Relaxed structures from a DFT study of Mg on Si's site in Si3N4 (P63/m); neutral

They can include metastable forms, forms that only their symmetry keeps from distorting, and reference structures, such as a clean host or a free molecule. Many lattices were held, and may come from another functional.

A supercell with the defect (1 Mg, 48 N and 35 Si atoms, net moment 2 μB), relaxed in r2SCAN:
84
Lattice="3.8027 -6.5864 5.8111 -7.6053 0 5.8111 -3.8027 -6.5864 -5.8111" pbc="T T T"
N -2.803 -8.752 -2.174
N -2.406 -4.596 -2.178
Si -4.03 -3.964 -2.162
N -6.265 -6.427 -2.147
N -1.135 -11.04 -0.911
Si -3.597 -9.288 -0.725
N -5.178 -8.566 -0.716
N -9 -6.814 -0.74
N -1.452 -6.764 -0.729
Si -6.202 -5.445 -0.727
Si -1.587 -5.035 -0.726
N -4.794 -4.439 -0.679
N -1.39 -1.963 -0.74
Mg -0.279 -10.521 0.731
N -7.601 -8.776 0.74
N -2.782 -8.775 0.73
N 0.025 -8.57 0.734
Si -6.011 -8.106 0.733
Si -8.984 -7.736 0.729
Si -1.446 -7.674 0.733
N -6.197 -6.382 0.739
N -2.404 -4.589 0.736
Si -3.998 -3.916 0.742
N -3.804 -2.199 0.705
Si -2.217 -1.507 0.722
Si -2.458 -12.042 2.215
Si -5.423 -11.669 2.171
N -3.843 -10.994 2.171
Si -3.598 -9.289 2.184
N -5.182 -8.559 2.189
N -8.991 -6.813 2.202
N -1.462 -6.766 2.193
Si -6.201 -5.435 2.187
Si 1.402 -5.401 2.182
Si -9.157 -5.085 2.193
Si -1.581 -5.039 2.19
N -7.571 -4.393 2.223
N -4.803 -4.421 2.183
N 0.01 -4.375 2.181
Si -7.387 -2.681 2.184
Si 0.205 -2.658 2.178
N -1.384 -1.968 2.178
N -1.133 -11.054 2.365
N -6.228 -11.211 3.628
Si -7.827 -10.529 3.619
N -2.801 -8.756 3.63
N -0.02 -8.806 3.566
Si -6.006 -8.099 3.644
Si 1.574 -8.115 3.611
Si -1.401 -7.746 3.622
N -6.184 -6.378 3.644
N 1.33 -6.414 3.588
N -2.426 -4.608 3.635
Si -4.006 -3.912 3.624
N -6.591 -2.167 3.631
N -3.806 -2.209 3.613
Si -2.219 -1.535 3.642
Si -5.179 -1.165 3.622
N -7.605 -8.784 3.715
Si -9.004 -7.748 3.652
N -3.772 -10.98 5.041
Si 1.343 -5.45 5.047
Si -5.359 -11.677 5.068
Si -3.586 -9.27 5.081
N -5.166 -8.548 5.092
N -1.424 -6.807 5.078
Si -6.205 -5.397 5.077
Si -1.611 -5.08 5.084
N -7.597 -4.374 5.091
N -4.819 -4.376 5.063
N -0.037 -4.406 5.087
Si -7.401 -2.653 5.082
N -6.067 -11.253 6.536
N -2.785 -8.777 6.537
Si -5.949 -8.017 6.537
Si -1.384 -7.751 6.53
N 1.385 -6.379 6.534
N -6.107 -6.309 6.529
N -2.449 -4.636 6.528
Si -4.013 -3.904 6.517
N -6.597 -2.151 6.536
N -5.166 -8.55 7.982
N -1.422 -6.806 7.979
N -4.812 -4.379 7.955

A supercell with the defect (1 Mg, 120 N and 89 Si atoms, net moment 2 μB), relaxed in r2SCAN:
210
Lattice="0 -13.1728 0 -11.408 -6.5864 0 0 0 -14.5277" pbc="T T T"
N -9.879 -17.834 -13.801
N -6.584 -15.363 -13.801
N -3.804 -15.366 -13.801
N -11.377 -15.155 -13.801
Si -9.746 -14.599 -13.801
Si -5.186 -14.333 -13.801
N -2.422 -12.957 -13.801
N -9.909 -12.886 -13.801
N -6.267 -11.225 -13.801
Si -7.825 -10.48 -13.801
Mg -0.282 -10.526 -13.801
N -7.6 -8.772 -13.801
N -2.776 -8.774 -13.801
N -10.394 -8.739 -13.801
Si -6.009 -8.104 -13.801
Si -8.979 -7.729 -13.801
Si -1.44 -7.673 -13.801
N -6.193 -6.376 -13.801
N -2.416 -4.594 -13.801
Si -4.006 -3.907 -13.801
Si -2.217 -1.501 -13.801
N -8.962 -15.119 -12.351
N -3.851 -10.988 -12.351
N -4.803 -4.423 -12.35
Si -9.168 -18.253 -12.343
Si -7.385 -15.854 -12.341
N -5.23 -13.388 -12.348
Si -10.013 -11.978 -12.34
Si -2.466 -12.031 -12.309
Si -5.426 -11.664 -12.349
N -11.406 -10.958 -12.345
N -8.626 -10.953 -12.334
Si -3.593 -9.286 -12.345
Si -11.201 -9.237 -12.346
N -5.173 -8.554 -12.35
N -8.989 -6.807 -12.33
N -1.453 -6.763 -12.335
Si -6.208 -5.434 -12.342
Si -1.59 -5.035 -12.341
N -7.575 -4.39 -12.303
N -1.383 -1.96 -12.344
N -1.145 -11.032 -12.157
N -0.005 -8.785 -10.956
N -10.02 -17.786 -10.888
N -6.588 -15.346 -10.889
Si -9.815 -14.683 -10.905
Si -5.184 -14.33 -10.89
N -9.999 -12.957 -10.902
N -2.475 -13.007 -10.862
N -6.244 -11.215 -10.888
Si -7.812 -10.488 -10.882
Si -0.226 -10.539 -10.874
N -10.392 -8.756 -10.889
N -7.595 -8.778 -10.875
N -2.799 -8.755 -10.892
Si -6.004 -8.106 -10.893
Si -8.981 -7.747 -10.883
Si -1.4 -7.742 -10.9
N -6.181 -6.384 -10.891
N -2.423 -4.603 -10.885
Si -4.015 -3.922 -10.89
N -3.817 -2.213 -10.894
Si -2.23 -1.533 -10.885
Si -9.196 -18.243 -9.44
Si -7.398 -15.849 -9.442
N -8.985 -15.141 -9.45
N -5.221 -13.382 -9.438
Si -10.024 -12.016 -9.44
Si -2.418 -12.025 -9.437
Si -5.393 -11.658 -9.441
N -11.406 -10.979 -9.44
N -8.626 -10.995 -9.436
N -3.801 -10.979 -9.44
N -1.009 -11.011 -9.397
Si -11.201 -9.26 -9.44
Si -3.594 -9.265 -9.439
N -5.177 -8.563 -9.438
N -9.009 -6.795 -9.434
N -1.405 -6.798 -9.445
Si -6.222 -5.437 -9.439
Si -1.588 -5.07 -9.439
N -7.602 -4.394 -9.434
N -4.819 -4.421 -9.438
N -1.38 -1.98 -9.438
N -10.019 -17.787 -7.982
N -11.404 -15.372 -8.002
N -6.592 -15.35 -7.989
Si -9.814 -14.692 -7.992
Si -5.187 -14.331 -7.989
N -9.997 -12.969 -7.99
N -2.397 -12.973 -7.982
N -6.228 -11.206 -7.988
Si -7.813 -10.503 -7.986
Si -0.199 -10.509 -7.976
N -10.392 -8.763 -7.988
N -7.606 -8.787 -7.985
N -2.785 -8.761 -7.988
Si -6.014 -8.111 -7.988
Si -8.986 -7.746 -7.987
Si -1.381 -7.747 -7.991
N -6.194 -6.387 -7.988
N -2.427 -4.626 -7.988
Si -4.01 -3.917 -7.989
N -3.806 -2.201 -7.989
Si -2.214 -1.522 -7.987
Si -9.185 -18.245 -6.537
Si -7.395 -15.851 -6.537
N -8.981 -15.145 -6.537
N -5.215 -13.383 -6.537
Si -10.025 -12.02 -6.537
Si -2.416 -12.02 -6.537
Si -5.391 -11.657 -6.537
N -11.407 -10.982 -6.537
N -8.622 -11.003 -6.537
N -3.799 -10.98 -6.537
N -1.013 -11 -6.537
Si -11.201 -9.264 -6.537
Si -3.592 -9.264 -6.537
N -5.177 -8.561 -6.537
N -9.011 -6.797 -6.537
N -1.402 -6.799 -6.537
Si -6.218 -5.437 -6.537
Si -1.589 -5.074 -6.537
N -7.596 -4.395 -6.538
N -4.817 -4.417 -6.537
N -1.379 -1.979 -6.537
N -10.018 -17.787 -5.092
N -11.404 -15.372 -5.072
N -6.592 -15.35 -5.085
Si -9.814 -14.692 -5.082
Si -5.187 -14.331 -5.085
N -9.997 -12.969 -5.083
N -2.397 -12.973 -5.092
N -6.228 -11.206 -5.086
Si -7.812 -10.503 -5.088
Si -0.199 -10.509 -5.098
N -10.392 -8.763 -5.086
N -7.605 -8.787 -5.089
N -2.785 -8.761 -5.086
Si -6.014 -8.112 -5.086
Si -8.986 -7.746 -5.087
Si -1.381 -7.747 -5.083
N -6.194 -6.387 -5.086
N -2.427 -4.626 -5.086
Si -4.01 -3.918 -5.085
N -3.806 -2.201 -5.084
Si -2.214 -1.522 -5.087
N -1.009 -11.011 -3.677
Si -9.196 -18.243 -3.634
Si -7.398 -15.849 -3.632
N -8.985 -15.141 -3.624
N -5.221 -13.382 -3.636
Si -10.024 -12.016 -3.633
Si -2.418 -12.025 -3.637
Si -5.393 -11.658 -3.632
N -11.406 -10.979 -3.634
N -8.626 -10.995 -3.638
N -3.801 -10.98 -3.634
Si -11.201 -9.261 -3.634
Si -3.594 -9.265 -3.635
N -5.177 -8.563 -3.636
N -9.009 -6.795 -3.64
N -1.404 -6.798 -3.629
Si -6.221 -5.437 -3.635
Si -1.588 -5.07 -3.635
N -7.601 -4.394 -3.64
N -4.819 -4.421 -3.636
N -1.38 -1.98 -3.636
N -10.02 -17.786 -2.186
N -6.588 -15.346 -2.185
Si -9.814 -14.683 -2.169
Si -5.184 -14.33 -2.184
N -9.999 -12.957 -2.172
N -2.475 -13.007 -2.212
N -6.243 -11.215 -2.186
Si -7.812 -10.488 -2.192
Si -0.226 -10.539 -2.2
N -10.392 -8.756 -2.185
N -7.595 -8.779 -2.198
N -2.799 -8.755 -2.182
Si -6.004 -8.106 -2.181
Si -8.981 -7.747 -2.191
Si -1.4 -7.742 -2.173
N -6.181 -6.384 -2.183
N -2.423 -4.603 -2.189
Si -4.015 -3.922 -2.184
N -3.817 -2.213 -2.18
Si -2.229 -1.533 -2.189
N -0.005 -8.786 -2.117
N -1.145 -11.032 -0.917
Si -2.466 -12.031 -0.765
N -7.575 -4.39 -0.771
Si -9.168 -18.253 -0.731
Si -7.385 -15.853 -0.733
N -8.962 -15.119 -0.723
N -5.23 -13.388 -0.726
Si -10.013 -11.978 -0.734
Si -5.426 -11.664 -0.725
N -11.406 -10.958 -0.729
N -8.626 -10.953 -0.74
N -3.851 -10.988 -0.723
Si -3.593 -9.286 -0.729
Si -11.201 -9.237 -0.728
N -5.173 -8.554 -0.724
N -8.989 -6.807 -0.744
N -1.453 -6.763 -0.739
Si -6.208 -5.434 -0.732
Si -1.59 -5.035 -0.733
N -4.803 -4.423 -0.724
N -1.383 -1.959 -0.73

A supercell with the defect (1 Mg, 48 N and 35 Si atoms, net moment 2 μB), relaxed in HSE06:
84
Lattice="3.7991 -6.5802 5.8041 -7.5982 0 5.8041 -3.7991 -6.5802 -5.8041" pbc="T T T"
N -2.801 -8.741 -2.171
N -2.399 -4.585 -2.166
Si -4.034 -3.963 -2.16
N -6.275 -6.423 -2.137
N -1.12 -11.059 -0.91
Si -3.59 -9.286 -0.724
N -5.171 -8.561 -0.714
N -9.008 -6.803 -0.733
N -1.45 -6.753 -0.728
Si -6.194 -5.444 -0.721
Si -1.583 -5.025 -0.713
N -4.79 -4.439 -0.675
N -1.391 -1.966 -0.739
Mg -0.322 -10.491 0.729
N -7.594 -8.768 0.738
N -2.775 -8.768 0.73
N 0.03 -8.552 0.733
Si -6.002 -8.103 0.733
Si -8.974 -7.737 0.729
Si -1.456 -7.654 0.734
N -6.193 -6.381 0.741
N -2.403 -4.583 0.742
Si -3.996 -3.912 0.743
N -3.803 -2.2 0.707
Si -2.218 -1.508 0.722
Si -2.454 -12.039 2.211
Si -5.411 -11.65 2.158
N -3.832 -10.985 2.166
Si -3.59 -9.284 2.182
N -5.176 -8.555 2.188
N -8.996 -6.805 2.197
N -1.46 -6.756 2.193
Si -6.189 -5.436 2.184
Si 1.399 -5.394 2.185
Si -9.126 -5.089 2.236
Si -1.579 -5.03 2.192
N -7.562 -4.386 2.209
N -4.801 -4.417 2.183
N 0.01 -4.37 2.18
Si -7.376 -2.672 2.18
Si 0.203 -2.655 2.178
N -1.384 -1.966 2.178
N -1.113 -11.08 2.364
N -6.214 -11.189 3.615
Si -7.828 -10.52 3.62
N -0.023 -8.804 3.55
N -2.796 -8.747 3.626
Si -6.005 -8.099 3.64
Si 1.565 -8.116 3.607
Si -1.394 -7.739 3.618
N -6.18 -6.374 3.641
N 1.323 -6.417 3.579
N -2.425 -4.599 3.633
Si -4.003 -3.906 3.621
N -6.587 -2.163 3.628
N -3.806 -2.204 3.614
Si -2.218 -1.536 3.641
Si -5.176 -1.162 3.614
N -7.601 -8.775 3.72
Si -8.996 -7.745 3.655
Si -5.329 -11.671 5.018
Si 1.35 -5.454 5.041
N -3.766 -10.965 5.056
Si -3.576 -9.254 5.076
N -5.165 -8.551 5.09
N -1.423 -6.8 5.071
Si -6.2 -5.39 5.071
Si -1.605 -5.073 5.077
N -7.589 -4.369 5.085
N -4.816 -4.371 5.057
N -0.032 -4.406 5.079
Si -7.396 -2.651 5.078
N -6.053 -11.247 6.531
N -2.78 -8.762 6.53
Si -5.93 -7.994 6.53
Si -1.377 -7.739 6.522
N 1.37 -6.382 6.526
N -6.095 -6.297 6.522
N -2.447 -4.629 6.516
Si -4.01 -3.902 6.51
N -6.592 -2.147 6.53
N -4.807 -4.375 7.946
N -5.167 -8.558 7.968
N -1.424 -6.794 7.971

A supercell with the defect (1 Mg, 48 N and 35 Si atoms, net moment 2 μB), relaxed in PBEsol:
84
Lattice="3.8129 -6.6042 5.8211 -7.6259 0 5.8211 -3.8129 -6.6042 -5.8211" pbc="T T T"
N -2.799 -8.772 -2.178
N -6.286 -6.458 -2.15
N -2.418 -4.598 -2.183
Si -4.051 -3.975 -2.161
N -1.162 -11.059 -0.914
Si -3.589 -9.317 -0.724
N -5.183 -8.6 -0.716
N -9.017 -6.821 -0.741
N -1.453 -6.773 -0.73
Si -6.228 -5.469 -0.728
Si -1.595 -5.041 -0.728
N -4.816 -4.458 -0.677
N -1.382 -1.977 -0.739
Mg -0.294 -10.54 0.733
N -7.621 -8.8 0.74
N -2.776 -8.798 0.733
N 0.026 -8.601 0.742
Si -6.02 -8.139 0.735
Si -9 -7.743 0.731
Si -1.42 -7.699 0.735
N -6.216 -6.41 0.74
N -2.414 -4.591 0.738
Si -4.019 -3.928 0.746
N -3.813 -2.206 0.706
Si -2.215 -1.524 0.724
Si -2.475 -12.085 2.222
Si -5.447 -11.691 2.179
N -3.857 -11.025 2.174
Si -3.591 -9.316 2.188
N -5.186 -8.592 2.193
N -9.009 -6.819 2.206
N -1.464 -6.774 2.198
Si -6.228 -5.46 2.193
Si 1.4 -5.429 2.186
Si -9.19 -5.082 2.187
Si -1.589 -5.044 2.195
N -7.59 -4.405 2.231
N -4.826 -4.438 2.187
N 0.012 -4.389 2.188
Si -7.395 -2.692 2.189
Si 0.221 -2.669 2.182
N -1.379 -1.984 2.182
N -1.157 -11.074 2.373
N -6.256 -11.235 3.638
Si -7.861 -10.554 3.624
N -2.798 -8.775 3.638
N -0.02 -8.832 3.594
Si 1.586 -8.152 3.618
Si -1.397 -7.756 3.63
N 1.328 -6.445 3.597
N -2.44 -4.611 3.643
Si -4.029 -3.923 3.629
N -6.595 -2.172 3.639
N -3.814 -2.216 3.617
Si -2.217 -1.554 3.65
Si -5.184 -1.158 3.63
N -7.624 -8.809 3.705
Si -6.014 -8.134 3.652
Si -9.018 -7.757 3.659
N -6.205 -6.407 3.651
N -3.782 -11.011 5.044
Si -5.384 -11.694 5.086
Si -3.586 -9.297 5.091
N -5.172 -8.58 5.102
N -1.422 -6.815 5.089
Si 1.335 -5.474 5.056
Si -6.229 -5.426 5.088
Si -1.622 -5.083 5.096
N -7.617 -4.388 5.104
N -4.844 -4.39 5.071
N -0.04 -4.418 5.099
Si -7.406 -2.664 5.092
N -6.1 -11.271 6.548
N -2.779 -8.801 6.549
Si -1.381 -7.764 6.543
N 1.387 -6.406 6.547
N -6.122 -6.34 6.542
N -2.466 -4.642 6.542
Si -4.037 -3.912 6.527
N -6.602 -2.155 6.549
Si -5.982 -8.064 6.551
N -5.17 -8.581 7.998
N -1.42 -6.815 7.994
N -4.837 -4.392 7.968
